Relaxed structures from a DFT study of S on P's site in GaP (F-43m)

They can include metastable forms and reference structures, such as a clean host or a free molecule. Learned potentials proposed many of the starting structures, and made any amorphous part.

A periodic cell (Ga27P26S, charge +1), relaxed in r2SCAN:
54
Lattice="-8.178 0 8.178 0 8.178 8.178 -8.178 8.178 0" pbc="T T T"
Ga -2.723 5.453 2.736
Ga -0.045 2.782 2.773
Ga -5.401 8.134 2.774
P -4.088 4.084 4.086
P -6.826 6.811 4.091
P -9.537 9.528 4.089
Ga -2.723 2.735 5.451
Ga -10.902 5.46 5.45
Ga -5.438 5.452 5.451
Ga -0.007 5.453 5.452
Ga -8.171 8.185 5.465
Ga -2.722 8.165 5.451
Ga -5.451 10.904 5.469
P -6.833 4.093 6.809
P -9.542 6.819 6.811
P -4.089 6.816 6.819
P -12.263 9.529 6.814
P -6.81 9.542 6.821
P -9.535 12.262 6.817
Ga -5.404 2.781 8.128
Ga -0.044 8.138 8.129
Ga -8.176 5.473 8.176
Ga -2.723 5.452 8.168
Ga -10.89 8.185 8.182
Ga -5.452 8.18 8.179
Ga -8.175 10.903 8.179
Ga -2.742 10.905 8.177
Ga -5.454 13.618 8.182
P -9.542 4.093 9.52
P -12.263 6.811 9.527
P -6.813 6.818 9.54
S -14.988 9.524 9.541
P -9.533 9.541 9.542
P -4.091 9.541 9.538
P -6.811 12.258 9.54
P -12.26 12.269 9.559
P -9.539 14.991 9.555
Ga -5.45 5.471 10.902
Ga -8.174 8.18 10.9
Ga -2.737 8.185 10.899
Ga -10.884 10.903 10.901
Ga -5.45 10.903 10.901
Ga -8.171 13.617 10.897
P -9.533 6.816 12.263
P -6.814 9.541 12.259
P -12.259 9.559 12.272
P -14.97 12.27 12.271
P -9.541 12.274 12.268
P -12.262 14.997 12.268
Ga -5.454 8.185 13.615
Ga -8.175 10.905 13.609
P -9.542 9.561 14.987
P -12.262 12.275 14.99
P -14.975 14.991 14.992

A periodic cell (Ga27P26S, charge -1), relaxed in r2SCAN:
54
Lattice="-8.178 0 8.178 0 8.178 8.178 -8.178 8.178 0" pbc="T T T"
Ga -2.749 0.017 2.755
Ga -7.914 10.556 2.98
P -6.857 6.879 4.05
P -4.106 4.1 4.079
P -9.66 9.548 4.164
Ga -5.477 5.496 5.392
Ga -8.238 8.196 5.446
Ga -2.793 2.723 5.466
Ga -10.905 5.449 5.462
P -6.812 4.11 6.779
P -9.527 6.771 6.846
P -4.111 6.844 6.783
P -12.26 9.503 6.794
P -6.837 9.561 6.785
P -9.576 12.284 6.796
Ga -5.353 2.76 8.021
Ga -8.2 10.922 8.149
Ga -10.841 2.736 8.238
Ga -13.604 5.434 8.176
Ga -8.189 5.381 8.232
Ga -2.741 5.488 8.155
Ga -10.898 8.145 8.167
Ga -5.477 8.205 8.155
S -14.828 9.441 9.295
P -12.217 6.768 9.538
P -6.815 6.817 9.529
P -9.546 9.543 9.521
P -4.097 9.537 9.535
P -12.282 12.279 9.508
P -6.824 12.268 9.528
P -9.545 15.031 9.535
P -9.39 3.935 9.661
Ga -10.825 5.366 10.891
Ga -5.469 5.459 10.91
Ga -13.593 8.149 10.899
Ga -8.181 8.179 10.891
Ga -10.903 10.928 10.868
Ga -5.456 10.906 10.896
Ga -8.182 13.644 10.882
P -12.283 9.58 12.227
P -9.543 6.818 12.257
P -6.814 9.534 12.259
P -14.977 12.324 12.3
P -9.54 12.277 12.25
P -12.262 14.972 12.256
Ga -8.179 5.46 13.614
Ga -10.921 8.197 13.59
Ga -5.455 8.155 13.611
Ga -13.628 10.943 13.627
Ga -8.173 10.908 13.612
P -9.536 9.543 14.977
P -12.225 12.244 15.023
P -14.977 14.952 14.977
Ga -8.18 8.108 16.257

A periodic cell (Ga27P26S, atomic moments summing to 0.4 μB), relaxed in r2SCAN:
54
Lattice="-8.178 0 8.178 0 8.178 8.178 -8.178 8.178 0" pbc="T T T"
Ga -5.442 2.733 2.729
Ga -0.051 2.736 2.771
Ga -5.406 8.125 2.764
P -4.078 4.093 4.091
P -6.82 6.81 4.088
P -9.542 9.537 4.089
Ga -5.447 0.004 5.443
Ga -8.172 2.733 5.439
Ga -10.904 5.457 5.446
Ga -8.18 8.178 5.449
Ga -10.898 10.894 5.448
Ga -5.441 5.448 5.455
Ga -5.457 10.91 5.452
P -6.817 4.086 6.815
P -9.539 6.817 6.809
P -4.088 6.821 6.815
P -12.26 9.539 6.804
P -6.816 9.541 6.81
P -9.541 12.271 6.806
Ga -5.396 2.736 8.126
Ga -0.045 8.127 8.131
Ga -8.177 5.455 8.171
Ga -2.727 5.451 8.168
Ga -10.9 8.18 8.168
Ga -5.451 8.186 8.174
Ga -8.182 10.907 8.167
Ga -5.454 13.622 8.175
P -9.535 4.088 9.529
P -12.263 6.812 9.526
P -6.814 6.819 9.534
S -14.993 9.507 9.535
P -9.54 9.543 9.531
P -4.088 9.544 9.54
P -12.268 12.268 9.538
P -6.813 12.259 9.537
P -9.539 14.991 9.546
Ga -10.896 5.45 10.905
Ga -5.453 5.456 10.896
Ga -8.175 8.187 10.896
Ga -2.729 8.181 10.901
Ga -10.897 10.91 10.891
Ga -8.174 13.621 10.897
P -9.535 6.823 12.258
P -6.81 9.544 12.261
P -12.265 9.558 12.262
P -14.99 12.265 12.258
P -9.54 12.271 12.26
P -12.266 14.995 12.261
Ga -8.183 5.452 13.619
Ga -10.903 8.174 13.624
P -9.54 9.56 14.987
P -12.268 12.271 14.987
P -14.984 14.992 14.987
Ga -10.911 10.911 16.354

A periodic cell (Ga27P26S, charge -1), relaxed in r2SCAN:
54
Lattice="-8.178 0 8.178 0 8.178 8.178 -8.178 8.178 0" pbc="T T T"
P -4.082 4.099 4.08
P -6.83 6.815 4.065
P -9.538 9.542 4.072
Ga -8.177 8.185 5.442
Ga -5.446 5.465 5.451
Ga -2.701 8.159 5.466
Ga -10.885 10.922 5.455
P -6.824 4.082 6.802
P -9.542 6.813 6.801
P -4.104 6.814 6.821
P -12.267 9.54 6.799
P -6.813 9.546 6.808
P -9.531 12.29 6.805
Ga -0.717 7.424 7.446
Ga -5.45 2.727 8.167
Ga -2.742 5.438 8.181
Ga -8.175 5.457 8.169
Ga -10.903 8.184 8.166
Ga -5.454 8.181 8.172
Ga -8.186 10.915 8.158
P -9.541 4.082 9.519
P -12.28 6.816 9.513
P -6.809 6.816 9.534
S -15.008 9.518 9.511
P -9.536 9.545 9.529
P -4.086 9.546 9.539
P -12.3 12.233 9.549
P -6.817 12.281 9.524
P -9.609 14.959 9.593
Ga -8.173 2.732 10.891
Ga -10.891 5.469 10.894
Ga -13.623 8.183 10.899
Ga -8.17 8.183 10.889
Ga -10.909 10.898 10.899
Ga -5.453 10.917 10.889
Ga -13.623 13.622 10.895
Ga -8.208 13.631 10.884
Ga -10.91 16.347 10.908
P -9.523 6.819 12.237
P -14.966 12.233 12.222
P -12.26 9.529 12.255
P -6.803 9.547 12.258
P -9.538 12.254 12.255
P -12.256 14.997 12.258
Ga -8.158 5.442 13.591
Ga -13.617 10.894 13.61
Ga -8.19 10.903 13.621
Ga -10.905 13.621 13.614
Ga -13.606 16.344 13.604
P -14.925 14.959 14.909
P -9.556 9.601 14.966
P -12.264 12.253 14.982
Ga -10.902 10.903 16.333
Ga -13.635 13.63 16.311

A periodic cell (Ga64P63S, charge +1), relaxed in r2SCAN:
128
Lattice="-10.904 0 10.904 0 10.904 10.904 -10.904 10.904 0" pbc="T T T"
Ga -5.457 2.73 2.729
Ga -8.175 5.449 2.728
Ga -2.732 5.459 2.734
Ga -5.45 8.176 2.733
Ga -0.057 2.788 2.782
Ga -8.127 10.857 2.777
P -4.089 4.089 4.089
P -6.815 6.816 4.089
P -9.556 9.544 4.087
P -12.266 12.253 4.088
Ga -5.454 0.003 5.449
Ga -8.175 2.73 5.447
Ga -2.731 2.734 5.456
Ga -5.451 5.454 5.453
Ga -0.008 5.459 5.457
Ga -13.631 8.179 5.452
Ga -8.171 8.177 5.454
Ga -2.728 8.177 5.454
Ga -10.902 10.907 5.469
Ga -5.449 10.897 5.455
Ga -8.18 13.63 5.47
P -6.815 4.089 6.815
P -9.544 6.817 6.813
P -4.089 6.813 6.815
P -12.268 9.54 6.816
P -6.815 9.541 6.815
P -14.993 12.264 6.815
P -9.541 12.268 6.823
P -12.267 14.993 6.815
Ga -5.448 2.734 8.174
Ga -13.631 5.454 8.177
Ga -8.17 5.458 8.172
Ga -2.727 5.454 8.177
Ga -16.356 8.179 8.177
Ga -10.902 8.182 8.18
Ga -5.45 8.177 8.176
Ga -0.008 8.176 8.175
Ga -13.628 10.907 8.18
Ga -8.175 10.902 8.182
Ga -2.73 10.896 8.174
Ga -10.907 13.634 8.183
Ga -5.455 13.629 8.18
Ga -8.181 16.355 8.18
P -9.559 4.091 9.539
P -12.269 6.818 9.539
P -6.815 6.816 9.541
P -14.992 9.54 9.54
P -9.541 9.542 9.541
P -4.089 9.541 9.541
P -17.72 12.252 9.542
P -12.267 12.267 9.541
P -6.816 12.268 9.541
P -14.993 14.993 9.541
P -9.54 14.993 9.542
P -12.267 17.719 9.542
Ga -8.124 2.786 10.847
Ga -10.903 5.472 10.905
Ga -5.447 5.458 10.896
Ga -13.628 8.182 10.906
Ga -8.175 8.184 10.901
Ga -2.729 8.176 10.896
Ga -16.339 10.907 10.905
Ga -10.903 10.906 10.905
Ga -5.457 10.902 10.901
Ga -0.052 10.857 10.851
Ga -13.625 13.634 10.901
Ga -8.179 13.63 10.905
Ga -2.745 13.63 10.905
Ga -10.907 16.352 10.901
Ga -5.455 16.355 10.906
Ga -8.18 19.067 10.905
P -12.269 4.092 12.249
P -14.995 6.817 12.264
P -9.541 6.824 12.267
P -17.721 9.544 12.252
P -12.267 9.543 12.267
P -6.816 9.542 12.267
S -20.446 12.268 12.267
P -14.985 12.268 12.266
P -9.541 12.268 12.267
P -4.097 12.268 12.267
P -17.719 14.994 12.283
P -12.266 14.993 12.268
P -6.816 14.993 12.267
P -14.992 17.72 12.27
P -9.541 17.712 12.267
P -12.265 20.448 12.281
Ga -8.18 5.471 13.628
Ga -10.907 8.184 13.633
Ga -5.454 8.181 13.627
Ga -13.627 10.902 13.633
Ga -8.179 10.906 13.629
Ga -2.743 10.907 13.628
Ga -16.339 13.63 13.628
Ga -10.903 13.63 13.629
Ga -13.628 16.355 13.628
Ga -10.903 19.067 13.628
P -12.267 6.816 14.993
P -14.993 9.541 14.993
P -9.541 9.542 14.992
P -17.719 12.285 14.993
P -12.267 12.268 14.992
P -6.816 12.267 14.992
P -20.428 14.995 14.994
P -14.992 14.995 14.995
P -9.541 14.993 14.992
P -17.717 17.721 14.994
P -12.269 17.719 14.994
P -14.994 20.444 14.994
Ga -8.181 8.181 16.354
Ga -10.907 10.902 16.351
Ga -13.628 13.629 16.353
Ga -16.356 16.358 16.356
Ga -10.902 16.355 16.353
P -12.267 9.541 17.719
P -14.993 12.27 17.719
P -9.541 12.268 17.711
P -17.717 14.995 17.72
P -12.27 14.996 17.717
P -20.442 17.72 17.721
P -14.993 17.72 17.719
P -17.718 20.444 17.717
Ga -8.18 10.906 19.064
Ga -10.903 13.63 19.063
P -12.267 12.286 20.444
P -14.995 14.996 20.442
P -17.718 17.719 20.443
P -20.43 20.447 20.445

A periodic cell (Ga64P63S, charge -1), relaxed in r2SCAN:
128
Lattice="-10.904 0 10.904 0 10.904 10.904 -10.904 10.904 0" pbc="T T T"
Ga -2.721 5.446 2.729
Ga -5.458 8.182 2.724
Ga -13.636 10.893 2.748
P -4.091 4.087 4.088
P -6.816 6.814 4.087
P -9.547 9.55 4.074
P -12.256 12.266 4.082
Ga -2.721 2.727 5.446
Ga -8.179 8.182 5.446
Ga -5.447 5.457 5.456
Ga -10.905 10.903 5.452
Ga -8.176 13.626 5.457
P -6.815 4.087 6.813
P -9.543 6.809 6.809
P -4.083 6.816 6.821
P -12.268 9.537 6.813
P -6.817 9.539 6.812
P -14.999 12.264 6.807
P -9.542 12.264 6.817
P -12.266 14.989 6.811
Ga -5.457 2.727 8.182
Ga -8.174 5.446 8.183
Ga -10.904 8.173 8.175
Ga -5.455 8.181 8.185
Ga -19.059 10.891 8.17
Ga -13.636 10.903 8.173
Ga -8.176 10.903 8.179
Ga -2.705 10.894 8.199
Ga -10.904 13.631 8.179
Ga -13.619 16.351 8.188
P -9.544 4.081 9.546
P -12.268 6.811 9.539
P -6.817 6.808 9.543
P -14.995 9.537 9.54
P -9.543 9.537 9.539
P -4.101 9.539 9.548
P -17.725 12.266 9.55
P -12.269 12.262 9.538
P -6.812 12.266 9.537
P -14.997 14.99 9.541
P -9.538 14.993 9.537
P -12.266 17.718 9.541
Ga -0.698 10.192 10.206
Ga -10.904 5.451 10.903
Ga -13.633 8.174 10.904
Ga -8.177 8.178 10.904
Ga -16.356 10.904 10.904
Ga -10.903 10.904 10.904
Ga -5.457 10.896 10.902
Ga -19.075 13.637 10.911
Ga -13.628 13.631 10.903
Ga -8.179 13.627 10.897
Ga -16.369 16.34 10.911
Ga -5.46 16.347 10.895
Ga -10.914 16.352 10.894
Ga -13.629 19.083 10.911
P -12.261 4.081 12.263
P -14.998 6.809 12.264
P -9.541 6.814 12.266
P -17.734 9.549 12.26
P -12.269 9.538 12.264
P -6.814 9.534 12.27
S -20.444 12.265 12.266
P -14.99 12.265 12.265
P -9.54 12.265 12.268
P -4.085 12.261 12.27
P -17.729 14.979 12.277
P -12.271 14.994 12.268
P -6.82 14.989 12.267
P -15.016 17.698 12.264
P -9.547 17.722 12.261
P -12.316 20.418 12.339
Ga -8.176 5.455 13.631
Ga -10.903 8.179 13.631
Ga -19.076 10.915 13.635
Ga -13.629 10.904 13.631
Ga -8.177 10.894 13.63
Ga -21.8 13.638 13.635
Ga -16.351 13.627 13.632
Ga -10.911 13.628 13.627
Ga -5.451 13.625 13.625
Ga -13.642 16.356 13.629
Ga -8.184 16.36 13.623
Ga -16.356 19.068 13.632
Ga -10.92 19.08 13.629
P -12.263 6.808 14.991
P -14.995 9.539 14.99
P -9.537 9.535 14.994
P -17.72 12.269 14.991
P -12.27 12.267 14.995
P -6.82 12.268 14.988
P -20.433 14.98 14.983
P -14.992 14.988 14.995
P -9.541 14.989 14.987
P -17.716 17.713 14.994
P -12.267 17.708 14.993
P -15.003 20.442 15
Ga -5.462 10.892 16.344
Ga -21.8 16.34 16.344
Ga -10.912 16.348 16.348
Ga -13.631 19.078 16.349
Ga -13.622 8.181 16.353
Ga -16.357 10.905 16.354
Ga -10.906 10.897 16.35
Ga -13.64 13.623 16.362
Ga -8.183 13.625 16.357
Ga -16.353 16.353 16.358
Ga -19.079 19.068 16.355
P -12.26 9.54 17.706
P -15 12.255 17.712
P -9.538 12.261 17.723
P -17.716 14.988 17.718
P -12.265 14.991 17.712
P -20.446 17.697 17.695
P -14.989 17.716 17.722
P -17.71 20.441 17.707
Ga -16.349 13.624 19.072
Ga -10.91 13.634 19.079
Ga -13.63 16.345 19.081
Ga -19.082 16.355 19.069
Ga -21.801 19.083 19.08
Ga -16.362 19.077 19.08
P -12.29 12.337 20.422
P -14.999 14.991 20.447
P -17.718 17.708 20.444
P -20.373 20.417 20.394
Ga -13.632 13.634 21.802
Ga -19.082 19.079 21.791

A periodic cell (Ga64P63S, atomic moments summing to 0.4 μB), relaxed in r2SCAN:
128
Lattice="-10.904 0 10.904 0 10.904 10.904 -10.904 10.904 0" pbc="T T T"
Ga -5.452 5.45 0.001
Ga -5.454 2.729 2.731
Ga -8.174 5.449 2.73
Ga -2.724 5.45 2.728
Ga -5.455 8.18 2.73
Ga -0.069 2.764 2.795
Ga -8.131 10.85 2.77
P -4.084 4.089 4.088
P -6.814 6.818 4.089
P -9.552 9.543 4.083
P -12.277 12.255 4.101
Ga -8.174 2.729 5.449
Ga -8.173 8.179 5.449
Ga -5.454 10.899 5.45
Ga -5.452 0.002 5.453
Ga -5.453 5.449 5.452
Ga -10.903 5.45 5.452
Ga -0.003 5.45 5.453
Ga -13.629 8.18 5.45
Ga -2.724 8.174 5.451
Ga -10.907 10.901 5.461
Ga -13.63 13.628 5.454
Ga -8.182 13.631 5.46
P -6.816 4.088 6.82
P -9.543 6.818 6.814
P -4.089 6.814 6.815
P -12.269 9.539 6.818
P -6.813 9.54 6.813
P -14.993 12.269 6.815
P -9.543 12.265 6.819
P -12.266 14.992 6.811
Ga -5.452 2.724 8.176
Ga -8.176 5.449 8.179
Ga -13.63 5.451 8.178
Ga -16.358 8.179 8.179
Ga -10.904 8.178 8.18
Ga -5.454 8.174 8.18
Ga -0.005 8.178 8.181
Ga -13.63 10.905 8.177
Ga -8.177 10.9 8.179
Ga -2.722 10.899 8.182
Ga -10.908 13.634 8.181
Ga -5.454 13.628 8.179
Ga -13.63 16.352 8.178
Ga -8.179 16.355 8.177
P -9.543 4.085 9.542
P -12.268 6.814 9.541
P -6.817 6.809 9.543
P -14.99 9.539 9.539
P -9.541 9.541 9.543
P -4.086 9.54 9.539
P -17.708 12.255 9.531
P -12.267 12.267 9.54
P -6.814 12.264 9.541
P -14.998 14.992 9.542
P -9.54 14.993 9.54
P -12.267 17.721 9.541
Ga -8.106 2.764 10.84
Ga -10.903 5.455 10.904
Ga -5.452 5.451 10.902
Ga -13.627 8.178 10.905
Ga -8.175 8.179 10.902
Ga -2.722 8.178 10.9
Ga -0.048 10.845 10.86
Ga -16.347 10.901 10.9
Ga -10.905 10.905 10.903
Ga -5.453 10.899 10.902
Ga -13.628 13.633 10.9
Ga -8.176 13.63 10.902
Ga -2.734 13.63 10.908
Ga -10.908 16.353 10.9
Ga -8.177 19.069 10.902
P -12.268 4.087 12.262
P -14.995 6.818 12.266
P -9.54 6.815 12.267
P -17.724 9.542 12.254
P -12.265 9.541 12.267
P -6.816 9.541 12.268
S -20.447 12.257 12.267
P -14.99 12.265 12.265
P -9.541 12.27 12.267
P -4.093 12.265 12.27
P -17.715 14.993 12.271
P -12.268 14.994 12.268
P -6.815 14.993 12.267
P -14.991 17.723 12.267
P -9.541 17.713 12.267
P -12.264 20.443 12.28
Ga -8.178 5.454 13.63
Ga -10.906 8.178 13.632
Ga -5.454 8.177 13.63
Ga -13.629 10.9 13.631
Ga -8.177 10.905 13.63
Ga -2.734 10.901 13.634
Ga -16.348 13.631 13.626
Ga -10.906 13.63 13.631
Ga -13.631 16.355 13.629
Ga -10.905 19.069 13.631
P -12.265 6.81 14.991
P -14.995 9.54 14.995
P -9.539 9.541 14.992
P -17.724 12.279 14.988
P -12.268 12.264 14.993
P -6.815 12.266 14.993
P -20.443 14.99 14.995
P -14.993 14.992 14.993
P -9.542 14.992 14.993
P -17.718 17.718 14.993
P -12.268 17.716 14.994
P -14.997 20.443 14.995
Ga -8.177 8.177 16.354
Ga -10.905 10.9 16.354
Ga -13.629 13.628 16.354
Ga -16.357 16.355 16.355
P -12.268 9.541 17.721
P -14.992 12.267 17.719
P -9.538 12.265 17.715
P -17.718 14.992 17.718
P -12.267 14.991 17.719
P -20.444 17.723 17.72
P -14.993 17.72 17.719
P -17.717 20.443 17.716
Ga -8.175 10.901 19.073
Ga -10.899 13.631 19.074
P -14.993 14.991 20.445
P -17.718 17.716 20.444
P -20.434 20.444 20.449
P -12.26 12.278 20.45

A periodic cell (Ga27P26S, charge -1), relaxed in r2SCAN:
54
Lattice="-8.178 0 8.178 0 8.178 8.178 -8.178 8.178 0" pbc="T T T"
Ga -2.719 0.026 2.73
Ga -5.436 2.751 2.718
Ga -8.174 5.467 2.711
Ga -5.729 8.477 2.934
Ga -7.588 10.311 3.21
P -4.071 4.127 4.061
P -6.872 6.809 4.123
P -9.578 9.505 4.157
Ga -8.178 2.762 5.423
Ga -2.72 2.755 5.414
Ga -5.447 5.484 5.41
Ga -10.898 5.488 5.495
Ga -8.238 8.144 5.526
P -12.217 9.542 6.75
P -6.844 4.164 6.776
P -4.09 6.857 6.782
P -6.804 9.572 6.787
P -9.536 12.296 6.789
P -9.556 6.796 6.92
Ga -5.364 2.819 7.95
Ga -2.718 5.499 8.145
Ga -13.58 5.536 8.242
Ga -10.959 8.17 8.235
Ga -5.447 8.224 8.166
Ga -8.166 10.933 8.152
Ga -10.803 2.821 8.282
Ga -8.227 5.392 8.28
S -14.858 9.499 9.106
P -6.808 6.835 9.523
P -9.534 9.565 9.52
P -4.064 9.57 9.535
P -12.273 12.286 9.49
P -6.804 12.292 9.53
P -9.51 15.042 9.516
P -9.366 3.957 9.733
P -12.348 6.933 9.673
Ga -10.866 5.446 10.816
Ga -5.45 5.477 10.886
Ga -8.177 8.195 10.889
Ga -10.889 10.945 10.868
P -9.547 6.831 12.241
P -12.232 9.64 12.282
P -6.811 9.562 12.25
P -14.932 12.324 12.301
P -9.556 12.309 12.255
P -12.247 14.991 12.25
Ga -8.172 5.474 13.585
Ga -10.898 8.217 13.587
Ga -5.444 8.189 13.6
Ga -13.558 11.013 13.692
P -14.965 14.965 14.95
P -9.567 9.603 14.968
P -12.211 12.318 15.09
Ga -8.206 8.149 16.18

A periodic cell (Ga27P26S, charge +1), relaxed in HSE06:
54
Lattice="-8.178 0 8.178 0 8.178 8.178 -8.178 8.178 0" pbc="T T T"
Ga -2.723 5.453 2.736
Ga -0.045 2.782 2.773
Ga -5.401 8.134 2.774
P -4.088 4.084 4.086
P -6.826 6.811 4.091
P -9.537 9.528 4.089
Ga -2.723 2.735 5.451
Ga -10.902 5.46 5.45
Ga -5.438 5.452 5.451
Ga -0.007 5.453 5.452
Ga -8.171 8.185 5.465
Ga -2.722 8.165 5.451
Ga -5.451 10.904 5.469
P -6.833 4.093 6.809
P -9.542 6.819 6.811
P -4.089 6.816 6.819
P -12.263 9.529 6.814
P -6.81 9.542 6.821
P -9.535 12.262 6.817
Ga -5.404 2.781 8.128
Ga -0.044 8.138 8.129
Ga -8.176 5.473 8.176
Ga -2.723 5.452 8.168
Ga -10.89 8.185 8.182
Ga -5.452 8.18 8.179
Ga -8.175 10.903 8.179
Ga -2.742 10.905 8.177
Ga -5.454 13.618 8.182
P -9.542 4.093 9.52
P -12.263 6.811 9.527
P -6.813 6.818 9.54
S -14.988 9.524 9.541
P -9.533 9.541 9.542
P -4.091 9.541 9.538
P -6.811 12.258 9.54
P -12.26 12.269 9.559
P -9.539 14.991 9.555
Ga -5.45 5.471 10.902
Ga -8.174 8.18 10.9
Ga -2.737 8.185 10.899
Ga -10.884 10.903 10.901
Ga -5.45 10.903 10.901
Ga -8.171 13.617 10.897
P -9.533 6.816 12.263
P -6.814 9.541 12.259
P -12.259 9.559 12.272
P -14.97 12.27 12.271
P -9.541 12.274 12.268
P -12.262 14.997 12.268
Ga -5.454 8.185 13.615
Ga -8.175 10.905 13.609
P -9.542 9.561 14.987
P -12.262 12.275 14.99
P -14.975 14.991 14.992

A periodic cell (Ga27P26S, net moment 1 μB), relaxed in HSE06:
54
Lattice="-8.178 0 8.178 0 8.178 8.178 -8.178 8.178 0" pbc="T T T"
Ga -5.442 2.733 2.729
Ga -0.051 2.736 2.771
Ga -5.406 8.125 2.764
P -4.078 4.093 4.091
P -6.82 6.81 4.088
P -9.542 9.537 4.089
Ga -5.447 0.004 5.443
Ga -8.172 2.733 5.439
Ga -10.904 5.457 5.446
Ga -8.18 8.178 5.449
Ga -10.898 10.894 5.448
Ga -5.441 5.448 5.455
Ga -5.457 10.91 5.452
P -6.817 4.086 6.815
P -9.539 6.817 6.809
P -4.088 6.821 6.815
P -12.26 9.539 6.804
P -6.816 9.541 6.81
P -9.541 12.271 6.806
Ga -5.396 2.736 8.126
Ga -0.045 8.127 8.131
Ga -8.177 5.455 8.171
Ga -2.727 5.451 8.168
Ga -10.9 8.18 8.168
Ga -5.451 8.186 8.174
Ga -8.182 10.907 8.167
Ga -5.454 13.622 8.175
P -9.535 4.088 9.529
P -12.263 6.812 9.526
P -6.814 6.819 9.534
S -14.993 9.507 9.535
P -9.54 9.543 9.531
P -4.088 9.544 9.54
P -12.268 12.268 9.538
P -6.813 12.259 9.537
P -9.539 14.991 9.546
Ga -10.896 5.45 10.905
Ga -5.453 5.456 10.896
Ga -8.175 8.187 10.896
Ga -2.729 8.181 10.901
Ga -10.897 10.91 10.891
Ga -8.174 13.621 10.897
P -9.535 6.823 12.258
P -6.81 9.544 12.261
P -12.265 9.558 12.262
P -14.99 12.265 12.258
P -9.54 12.271 12.26
P -12.266 14.995 12.261
Ga -8.183 5.452 13.619
Ga -10.903 8.174 13.624
P -9.54 9.56 14.987
P -12.268 12.271 14.987
P -14.984 14.992 14.987
Ga -10.911 10.911 16.354

A periodic cell (Ga27P26S, charge -1), relaxed in HSE06:
54
Lattice="-8.178 0 8.178 0 8.178 8.178 -8.178 8.178 0" pbc="T T T"
Ga -10.911 8.176 2.741
P -4.085 4.097 4.079
P -6.821 6.82 4.057
P -9.529 9.552 4.069
Ga -13.601 8.174 5.43
Ga -8.175 8.185 5.436
Ga -5.446 5.469 5.451
Ga -2.689 8.161 5.472
Ga -10.889 10.917 5.453
P -6.817 4.079 6.803
P -9.541 6.816 6.799
P -4.097 6.816 6.823
P -6.812 9.546 6.801
P -12.273 9.551 6.81
P -9.537 12.286 6.804
Ga -0.713 7.43 7.451
Ga -8.177 5.451 8.165
Ga -10.906 8.185 8.165
Ga -5.458 8.178 8.168
Ga -13.643 10.898 8.188
Ga -8.19 10.909 8.152
Ga -10.91 13.623 8.184
P -9.537 4.077 9.527
P -12.284 6.822 9.521
P -6.81 6.81 9.53
S -15.031 9.493 9.487
P -9.541 9.546 9.529
P -4.089 9.541 9.537
P -12.299 12.234 9.545
P -6.822 12.277 9.518
P -9.607 14.97 9.601
Ga -10.891 5.469 10.895
Ga -13.634 8.201 10.887
Ga -8.172 8.178 10.882
Ga -16.33 10.898 10.877
Ga -10.916 10.895 10.902
Ga -5.457 10.915 10.885
Ga -13.622 13.619 10.897
Ga -8.204 13.631 10.882
P -9.518 6.817 12.242
P -14.972 12.235 12.222
P -12.263 9.52 12.259
P -6.804 9.541 12.253
P -9.536 12.253 12.252
P -12.256 14.995 12.264
Ga -8.159 5.445 13.606
Ga -13.616 10.896 13.605
Ga -8.184 10.903 13.617
Ga -10.903 13.617 13.615
P -14.92 14.968 14.911
P -9.547 9.608 14.973
P -12.266 12.256 14.985
Ga -10.903 10.903 16.336
Ga -13.636 13.633 16.315

A periodic cell (Ga27P26S, charge +1), relaxed in DD-RSH-CAM:
54
Lattice="-8.178 0 8.178 0 8.178 8.178 -8.178 8.178 0" pbc="T T T"
Ga -2.723 5.453 2.736
Ga -0.045 2.782 2.773
Ga -5.401 8.134 2.774
P -4.088 4.084 4.086
P -6.826 6.811 4.091
P -9.537 9.528 4.089
Ga -2.723 2.735 5.451
Ga -10.902 5.46 5.45
Ga -5.438 5.452 5.451
Ga -0.007 5.453 5.452
Ga -8.171 8.185 5.465
Ga -2.722 8.165 5.451
Ga -5.451 10.904 5.469
P -6.833 4.093 6.809
P -9.542 6.819 6.811
P -4.089 6.816 6.819
P -12.263 9.529 6.814
P -6.81 9.542 6.821
P -9.535 12.262 6.817
Ga -5.404 2.781 8.128
Ga -0.044 8.138 8.129
Ga -8.176 5.473 8.176
Ga -2.723 5.452 8.168
Ga -10.89 8.185 8.182
Ga -5.452 8.18 8.179
Ga -8.175 10.903 8.179
Ga -2.742 10.905 8.177
Ga -5.454 13.618 8.182
P -9.542 4.093 9.52
P -12.263 6.811 9.527
P -6.813 6.818 9.54
S -14.988 9.524 9.541
P -9.533 9.541 9.542
P -4.091 9.541 9.538
P -6.811 12.258 9.54
P -12.26 12.269 9.559
P -9.539 14.991 9.555
Ga -5.45 5.471 10.902
Ga -8.174 8.18 10.9
Ga -2.737 8.185 10.899
Ga -10.884 10.903 10.901
Ga -5.45 10.903 10.901
Ga -8.171 13.617 10.897
P -9.533 6.816 12.263
P -6.814 9.541 12.259
P -12.259 9.559 12.272
P -14.97 12.27 12.271
P -9.541 12.274 12.268
P -12.262 14.997 12.268
Ga -5.454 8.185 13.615
Ga -8.175 10.905 13.609
P -9.542 9.561 14.987
P -12.262 12.275 14.99
P -14.975 14.991 14.992
